Relaxed structures: LiCoAs

One point defect at a time was put into LiCoAs: As vacancy; Li-on-As antisite; C interstitial. The perfect cell has 24 atoms. Its lattice was held, and the atoms relaxed.

A neutral As vacancy in LiCoAs (P4/nmm), 24-atom cell, relaxed in PBEsol (VASP):
{"group": "I4mm", "cell": {"a": 7.383, "c": 12.135}, "sites": [["As", "2a", 0, 0, 0.8803], ["As", "4b", 0, 0.5, 0.3913], ["As", "8c", 0.25, 0.25, 0.1124], ["Co", "8d", 0, 0.2441, 0.5018], ["Co", "8d", 0, 0.2452, 0.9987], ["Li", "2a", 0, 0, 0.1683], ["Li", "2a", 0, 0, 0.6662], ["Li", "4b", 0, 0.5, 0.163], ["Li", "8c", 0.2459, 0.2459, 0.3351]]}

A neutral Li-on-As antisite in LiCoAs (P4/nmm), 24-atom cell, relaxed in PBEsol (VASP):
{"group": "I4mm", "cell": {"a": 7.383, "c": 12.135}, "sites": [["As", "2a", 0, 0, 0.882], ["As", "4b", 0, 0.5, 0.3887], ["As", "8c", 0.2485, 0.2485, 0.1141], ["Co", "8d", 0, 0.247, 0.9984], ["Co", "8d", 0, 0.2517, 0.5051], ["Li", "2a", 0, 0, 0.1538], ["Li", "2a", 0, 0, 0.3794], ["Li", "2a", 0, 0, 0.6646], ["Li", "4b", 0, 0.5, 0.1664], ["Li", "8c", 0.2453, 0.2453, 0.8349]]}

A neutral C interstitial in LiCoAs (P4/nmm), 24-atom cell, spin-polarized, relaxed in PBEsol (VASP):
25
Lattice="0 7.3826 0 -7.3826 0 0 3.6913 3.6913 6.0677" pbc="T T T"
Co -3.666 0.061 0.033
Co -5.598 5.512 0.033
Co -0.079 0.122 0.153
Co -5.659 1.925 0.153
C -0.184 2.03 0.444
As -3.649 5.495 1.336
As -3.661 1.885 1.411
As -0.039 5.507 1.411
Li -1.633 3.479 1.989
Li -5.544 3.747 2.031
Li -5.32 7.166 1.985
Li -1.902 7.39 2.031
As 0.385 1.46 2.202
Li -3.656 5.501 4.045
Li -0.104 5.498 4.041
Li -3.653 9.332 4.041
Li -0.127 9.355 4.425
As 1.763 7.466 4.535
As 1.826 3.674 4.621
As -1.829 7.402 4.621
As -1.89 3.736 4.827
Co 1.805 5.593 5.893
Co -3.748 7.423 5.893
Co -0.008 7.354 6.031
Co 1.874 9.236 6.031
